Relaxed structures: BaI2

One point defect at a time was put into BaI2: I vacancy (11-fold site); Ba vacancy (site 1 of 2). The perfect cell has 27 atoms. Its lattice was held, and the atoms relaxed.

BaI2 (P31m), relaxed in PBEsol (Quantum ESPRESSO):
{"group": "P31m", "cell": {"a": 9.05, "c": 5.092}, "sites": [["Ba", "1a", 0, 0, 0.5004], ["Ba", "2b", "1/3", "2/3", 0.9992], ["I", "3c", 0, 0.2569, 0.0004], ["I", "3c", 0, 0.5933, 0.5]]}

A neutral I vacancy (11-fold site) in BaI2 (P31m), 27-atom cell, spin-polarized, relaxed in r2SCAN (VASP):
26
Lattice="-4.6116 7.9874 5.2183 -4.6116 -7.9874 5.2183 9.2231 0 5.2183" pbc="T T T"
Ba -0.043 0 2.573
I 2.449 0 5.077
Ba 0.006 -5.25 5.19
Ba -4.61 -2.668 5.228
I -1.187 -2.015 5.208
I -1.187 2.015 5.208
Ba -4.61 2.668 5.228
Ba 0.006 5.25 5.19
I -2.778 -4.673 7.817
I 1.859 -3.196 7.825
I -3.763 0 7.814
Ba 0.013 0 7.826
I 5.453 0 7.823
I 1.859 3.196 7.825
I -2.778 4.673 7.817
I 3.38 -5.955 10.361
I 2.382 0 10.421
I 3.38 5.955 10.361
Ba -0.036 -5.247 10.468
I -1.226 -1.989 10.527
I -1.226 1.989 10.527
Ba -0.036 5.247 10.468
I -6.742 0 10.58
I 1.907 -3.251 13.055
Ba 0.154 0 13.089
I 1.907 3.251 13.055

A neutral I vacancy (11-fold site) in BaI2 (P31m), 27-atom cell, spin-polarized, relaxed in PBEsol (Quantum ESPRESSO):
26
Lattice="-4.5248 7.8371 5.0916 -4.5248 -7.8371 5.0916 9.0495 0 5.0916" pbc="T T T"
Ba -0.034 0 2.497
Ba 0.007 -5.114 5.019
I 2.406 0 4.964
Ba 0.007 5.114 5.019
I -1.175 -1.962 5.069
I -1.175 1.962 5.069
Ba 4.471 -2.719 5.175
Ba 4.471 2.719 5.175
I -2.698 -4.602 7.623
I 1.791 -3.154 7.642
I -3.693 0 7.615
Ba -0.002 0 7.638
I 5.355 0 7.623
I 1.791 3.154 7.642
I -2.698 4.602 7.623
I 3.305 -5.849 10.098
I 2.344 0 10.142
I 3.305 5.849 10.098
Ba 4.519 -2.627 10.184
Ba 4.519 2.627 10.184
I -1.216 -1.928 10.298
I -6.568 0 10.347
I -1.216 1.928 10.298
I 1.876 -3.19 12.736
I 1.876 3.19 12.736
Ba 0.214 0 12.787

A neutral Ba vacancy (site 1 of 2) in BaI2 (P31m), 27-atom cell, spin-polarized, relaxed in r2SCAN (VASP):
{"group": "R3m", "cell": {"a": 15.975, "c": 15.655}, "sites": [["Ba", "3a", 0, 0, 0.5024], ["Ba", "3a", 0, 0, 0.8447], ["Ba", "18c", 0.0035, 0.334, 0.662], ["I", "9b", 0.0442, 0.5221, 0.8238], ["I", "9b", 0.0626, 0.5313, 0.1657], ["I", "9b", 0.0637, 0.5319, 0.5038], ["I", "9b", 0.1681, 0.084, 0.3321], ["I", "9b", 0.17, 0.085, 0.6705], ["I", "9b", 0.1723, 0.0862, 0.0087]]}

A neutral Ba vacancy (site 1 of 2) in BaI2 (P31m), 27-atom cell, spin-polarized, relaxed in PBEsol (Quantum ESPRESSO):
{"group": "R3m", "cell": {"a": 15.674, "c": 15.275}, "sites": [["Ba", "3a", 0, 0, 0.4991], ["Ba", "3a", 0, 0, 0.8462], ["Ba", "18c", 0, 0.3333, 0.9968], ["I", "9b", 0.0439, 0.522, 0.8254], ["I", "9b", 0.0634, 0.5317, 0.1646], ["I", "9b", 0.0649, 0.5325, 0.5054], ["I", "9b", 0.1636, 0.0818, 0.3251], ["I", "9b", 0.1686, 0.0843, 0.6706], ["I", "9b", 0.1732, 0.0866, 0.0114]]}
